KLaI4 (P4/mmm)

This crystal was derived from KAcBr4 (P4/mmm) by replacing Ac by La, then replacing Br by I.

The geometry is from HSE06 (our DFT code, 420 eV cutoff) under symmetry constraints. Values from r2SCAN (our DFT code), LDA+SOC (our DFT code) and the machine-learned potential PET-MAD-S 1.6 follow a separate relaxation.

Computing times, on virtual CPUs of a shared AMD EPYC server
Method | k-points | One run
HSE06 (our DFT code) | 5×5×3 | 45 s on 2 CPUs
r2SCAN (our DFT code) | 5×5×3 | 28 s on 1 CPU
LDA+SOC (our DFT code) | 5×5×3 | 29 s on 1 CPU
LAK (VASP) | 5×5×3 | not given
RS-DDH (VASP) | 3×3×2 | not given
PET-MAD-S 1.6 | n/a | under 1 s on 1 CPU
One run is the wall time to compute the 6-atom cell from scratch, at fixed geometry with those k-points, plus any analysis of its bands, orbitals and charges, which differs between methods. One run of RS-DDH (VASP) leaves out the run for its permittivity.

A machine-learned potential finds that this structure, once disturbed, distorts and gains at least 11 meV per atom. The formation energy's elemental references include the I2 molecule.

The crystal is tetragonal (P4/mmm). Its primitive cell in POSCAR format:
KLaI4
1.0
5.5778 0 0
0 0 -5.5778
0 8.4222 0
K I La
1 4 1
Direct
0 0 0
0 0.5 0.2752
0 0.5 0.7248
0.5 0 0.2752
0.5 0 0.7248
0.5 0.5 0.5

K has 8 I at 3.63 Å; La has 8 I at 3.37 Å.

Property | HSE06 | r2SCAN | LDA+SOC | PET-MAD-S 1.6
Band gap (eV) | 2.74 | 2.05 | 1.68 | n/a
Formation energy (eV/atom) | −1.721 | −1.832 | −1.787 | −1.861
Volume per atom (Å³) | 43.67 | 43.57 | 39.37 | 43.23
Bulk modulus (GPa) | 19 | 20 | 24 | 19
Harmonic-mean hole mass (m_e) | n/a | 0.70 | 0.59 | n/a
Shear modulus (GPa) | 8 | 8 | 10 | 8
Debye temperature from elasticity (K) | 129 | 129 | 138 | 132
Highest TO phonon at Γ (cm⁻¹) | n/a | n/a | 131 | 131

The hybrid RS-DDH in the program VASP disagrees on the band gap, giving 3.47 eV.

At 0 K, PBEsol in our DFT code finds no imaginary vibration at the zone centre, though PET-MAD-S 1.6 finds it unstable, with imaginary vibration in a supercell of 48 atoms (down to 26i cm⁻¹).